Cubic V6FePt from first principles

V6FePt was derived from V6CoNi (Pm-3) by replacing Co by Fe, then replacing Ni by Pt.

Quantum ESPRESSO relaxed the cell in PBEsol, with GBRV 1.5 ultrasoft PBEsol pseudopotentials, cutoffs of 45 Ry for the orbitals and 360 Ry for the density, and Gaussian smearing of 0.1 eV. A copy was also relaxed with the machine-learned potential SevenNet-l3i5 and PBE (VASP).

Computing times, on virtual CPUs of a shared server
Method | k-points | One run
PBEsol (Quantum ESPRESSO) | 9×9×9 | 1.7 min on 6 CPUs
PBE (VASP) | 9×9×9 | not given
SevenNet-l3i5 | n/a | under 1 s on 1 CPU
One run is the wall time to compute the 8-atom cell from scratch, at fixed geometry with those k-points, plus any analysis of its bands, orbitals and charges, which differs between methods.

The density of states is a broadened average over interpolated bands, and can be 20% or more from the value at the Fermi level itself. The properties listed below are for a state with no moment on Fe.

data_V6FePt
_symmetry_space_group_name_H-M 'Pm-3'
_symmetry_Int_Tables_number 200
_cell_length_a 4.675
_cell_length_b 4.675
_cell_length_c 4.675
_cell_angle_alpha 90
_cell_angle_beta 90
_cell_angle_gamma 90
loop_
_atom_site_label
_atom_site_fract_x
_atom_site_fract_y
_atom_site_fract_z
V1 0 0.5 0.2571
Fe1 0.5 0.5 0.5
Pt1 0 0 0

Property | Method and value
Formation energy (eV/atom) | PBEsol gives −0.336, SevenNet-l3i5 gives −0.295, PBE gives −0.314
Volume per atom (Å³) | PBEsol gives 12.77, SevenNet-l3i5 gives 13.12, PBE gives 13.26
Bulk modulus (GPa) | SevenNet-l3i5 gives 216
Density of states at E_F (states/eV per atom) | PBEsol gives 0.72, PBE gives 0.75

It has no band gap in PBEsol, and the states at the Fermi level are mainly V d.

At 0 K, SevenNet-l3i5 finds a vibration that is very soft or unstable.